Relaxed structures: Gd2Si2O7

In Gd2Si2O7, one Si atom in 6 was replaced by In or Sb. All runs used one cell of 33 atoms, in which the atoms and the lattice relaxed.

In substituting for Si in Gd2Si2O7 (C2/m), 1 in 6, spin-polarized, relaxed in PBEsol:
33
Lattice="-5.9737 0 -4.773 -4.449 -4.5642 4.8056 -4.449 4.5642 4.8056" pbc="T T T"
In -4.663 0 -2.843
Si -8.08 0 -1.914
O -6.466 0 -1.903
O -8.513 -1.371 -1.13
O -3.742 0 -1.055
O -8.513 1.371 -1.13
Gd -6.957 -2.701 -0.112
Gd -6.957 2.701 -0.112
O -8.887 -2.856 0.96
O -8.887 2.856 0.96
O -5.521 -1.35 1.083
O -5.521 1.35 1.083
O -9.919 0 1.434
O -2.784 0 1.38
Si -5.865 0 1.959
O -7.461 0 2.317
Si -9.026 0 2.814
O -5.068 0 3.386
O -12.06 0 3.484
O -5.852 -3.21 3.724
O -9.301 -1.341 3.736
O -9.301 1.341 3.736
O -5.852 3.21 3.724
Gd -4.484 -1.726 4.769
Gd -4.484 1.726 4.769
Gd -7.91 -2.769 4.933
Gd -7.91 2.769 4.933
O -6.494 -1.338 5.942
O -6.494 1.338 5.942
O -10.99 0 6.22
Si -6.866 0 6.819
O -8.497 0 7.095
Si -10.086 0 7.605

In substituting for Si in Gd2Si2O7 (C2/m), 1 in 6, spin-polarized, relaxed in r2SCAN:
33
Lattice="-5.966 0 -4.7488 -4.4473 -4.6404 4.7864 -4.4473 4.6404 4.7864" pbc="T T T"
In -4.657 0 -2.973
Si -8.033 0 -1.922
O -6.417 0 -1.938
O -8.475 -1.362 -1.142
O -3.832 0 -1.074
O -8.475 1.362 -1.142
Gd -6.945 -2.735 -0.13
Gd -6.945 2.735 -0.13
O -8.87 -2.869 0.967
O -8.87 2.869 0.967
O -5.51 -1.343 1.066
O -5.51 1.343 1.066
O -2.744 0 1.355
O -9.913 0 1.455
Si -5.867 0 1.942
O -7.455 0 2.282
Si -9.004 0 2.811
O -5.079 0 3.358
O -12.084 0 3.504
O -5.893 -3.294 3.727
O -9.261 -1.332 3.745
O -9.261 1.332 3.745
O -5.893 3.294 3.727
Gd -4.476 -1.727 4.749
Gd -4.476 1.727 4.749
Gd -7.893 -2.775 4.964
Gd -7.893 2.775 4.964
O -6.503 -1.331 5.95
O -6.503 1.331 5.95
O -11.025 0 6.248
Si -6.877 0 6.819
O -8.51 0 7.087
Si -10.086 0 7.599

Sb substituting for Si in Gd2Si2O7 (C2/m), 1 in 6, spin-polarized, relaxed in PBEsol:
33
Lattice="-5.9595 0 -4.606 -4.5253 -4.5958 4.7469 -4.5253 4.5958 4.7469" pbc="T T T"
Sb -4.972 0 -2.822
Si -8.189 0 -1.729
O -6.538 0 -1.579
O -3.899 0 -1.237
O -8.572 -1.398 -0.976
O -8.572 1.398 -0.976
Gd -6.946 -2.761 -0.005
Gd -6.946 2.761 -0.005
O -5.532 -1.351 1.1
O -5.532 1.351 1.1
O -8.88 -2.877 1.209
O -8.88 2.877 1.209
O -2.786 0 1.351
O -9.989 0 1.485
Si -5.91 0 1.955
O -7.508 0 2.341
Si -9.082 0 2.845
O -5.104 0 3.378
O -12.139 0 3.535
O -5.927 -3.249 3.699
O -5.927 3.249 3.699
O -9.383 -1.339 3.759
O -9.383 1.339 3.759
Gd -4.571 -1.738 4.712
Gd -4.571 1.738 4.712
Gd -7.991 -2.815 4.813
Gd -7.991 2.815 4.813
O -6.613 -1.342 5.833
O -6.613 1.342 5.833
O -11.024 0 6.123
Si -6.976 0 6.71
O -8.583 0 7.079
Si -10.179 0 7.533

Sb substituting for Si in Gd2Si2O7 (C2/m), 1 in 6, spin-polarized, relaxed in r2SCAN:
33
Lattice="-5.9972 0 -4.6115 -4.5472 -4.6045 4.744 -4.5472 4.6045 4.744" pbc="T T T"
Sb -5.029 0 -2.823
Si -8.231 0 -1.733
O -6.587 0 -1.579
O -3.953 0 -1.253
O -8.625 -1.388 -0.985
O -8.625 1.388 -0.985
Gd -6.982 -2.764 -0.009
Gd -6.982 2.764 -0.009
O -5.565 -1.342 1.107
O -5.565 1.342 1.107
O -8.93 -2.913 1.206
O -8.93 2.913 1.206
O -2.779 0 1.357
O -10.025 0 1.482
Si -5.951 0 1.958
O -7.55 0 2.328
Si -9.121 0 2.832
O -5.159 0 3.377
O -12.217 0 3.52
O -5.955 -3.265 3.678
O -9.425 -1.332 3.741
O -9.425 1.332 3.741
O -5.955 3.265 3.678
Gd -4.593 -1.747 4.71
Gd -4.593 1.747 4.71
Gd -8.031 -2.821 4.804
Gd -8.031 2.821 4.804
O -6.651 -1.336 5.839
O -6.651 1.336 5.839
O -11.049 0 6.114
Si -7.016 0 6.712
O -8.618 0 7.08
Si -10.214 0 7.517
